Relaxed structures: CuSbS2

The amount of Zn in CuSbS2 was varied, by putting it in place of one Cu atom in cells of 32 and 16 atoms. In each cell the atoms and the lattice relaxed.

Zn substituting for Cu in CuSbS2 (Pnma), 12.5% Zn, relaxed in PBE (VASP):
32
Lattice="-6.138 3.8644 0.0211 6.138 3.8644 -0.0211 0.0498 3.8644 -14.487" pbc="T T T"
Sb -1.371 6.721 -13.622
Sb 4.767 6.805 -13.643
S -3.795 6.762 -13.086
S 2.343 6.763 -13.107
Cu 1.584 4.83 -12.04
S -0.678 8.695 -11.98
Cu 1.625 8.695 -12.032
S -0.721 4.83 -11.926
S 2.323 4.83 -9.834
S 2.34 8.695 -9.831
Cu -1.503 4.83 -9.747
Zn -1.437 8.695 -9.749
S -0.756 2.928 -8.623
S -0.756 6.732 -8.623
Sb 1.745 6.799 -8.159
Sb -4.393 6.727 -8.138
Sb -1.718 4.83 -6.226
Sb 4.433 4.83 -6.237
S 0.773 4.83 -5.882
S 0.78 8.695 -5.866
Cu 1.525 2.909 -4.791
Cu 1.525 6.752 -4.791
S -2.316 2.901 -4.605
S -2.316 6.76 -4.605
S 0.781 2.896 -2.584
S 0.781 6.765 -2.584
Cu -1.509 2.9 -2.445
Cu -1.509 6.76 -2.445
S -2.264 4.83 -1.365
S 3.865 4.83 -1.378
Sb -4.732 4.83 -0.911
Sb 1.382 4.83 -0.936

Zn substituting for Cu in CuSbS2 (Pnma), 25% Zn, relaxed in PBE (VASP):
16
Lattice="0 -3.8329 0 -6.2067 0 -0.0293 -0.0684 0 -14.4794" pbc="T T T"
Sb -1.527 -0.958 -13.68
S -3.964 -0.958 -13.139
Cu -4.715 -2.875 -12.056
S -0.812 -2.875 -11.98
S -4.012 -2.875 -9.856
Zn -1.665 -2.875 -9.774
S -0.967 -0.958 -8.553
Sb -4.461 -0.958 -8.06
Sb -1.774 -2.875 -6.243
S -5.368 -2.875 -5.958
Cu -4.62 -0.958 -4.812
S -2.323 -0.958 -4.586
S -5.405 -0.958 -2.625
Cu -1.483 -0.958 -2.441
S -2.294 -2.875 -1.358
Sb -4.81 -2.875 -0.949
